Computed properties of Co4Cu5Si3 (P-43m)

Co4Cu5Si3 was modelled from NiSi2 (Fm-3m) by replacing Ni by Co, then replacing 62.5% of the Si by Cu in an ordered pattern.

How was it computed?
Structure relaxed by PBE in our DFT code. Relaxed separately: the machine-learned potential MACE-MPA-0.

Computing times, on virtual CPUs of a shared Intel Xeon (Granite Rapids) server
Method | k-points | One run
PBE (our DFT code) | 6×6×6 | 90 s on 1 CPU
r2SCAN (GPAW) | 6×6×6 | not given
MACE-MPA-0 | n/a | under 1 s on 1 CPU
One run is the wall time to compute the 12-atom cell from scratch, at fixed geometry with those k-points, plus any analysis of its bands, orbitals and charges, which differs between methods.

The density of states is a broadened average over interpolated bands, and can be 20% or more from the value at the Fermi level itself. The properties listed below are for a state with no moment on Co.

Where are the atoms?
The crystal is cubic (P-43m). Its primitive cell in fractional coordinates:
a, b, c = 5.43, 5.43, 5.43 Å; α, β, γ = 90°, 90°, 90°
Cu 0.75 0.75 0.75
Cu 0.75 0.25 0.25
Cu 0.25 0.75 0.25
Cu 0.25 0.25 0.75
Cu 0.25 0.25 0.25
Si 0.25 0.75 0.75
Si 0.75 0.25 0.75
Si 0.75 0.75 0.25
Co 0.993 0.993 0.993
Co 0.993 0.507 0.507
Co 0.507 0.993 0.507
Co 0.507 0.507 0.993

What is known of its stability?
At 0 K, MACE-MPA-0 finds it unstable against strain. In PBE it is unstable against its elements.

What does the calculation predict?
Property | PBE | MACE-MPA-0
Formation energy (eV/atom) | 0.168 | 0.178
Volume per atom (Å³) | 13.34 | 13.40
Density of states within 0.4 eV of E_F (states/eV per atom) | 0.80 | n/a

It has no band gap in PBE, and the states at the Fermi level are mainly Co d.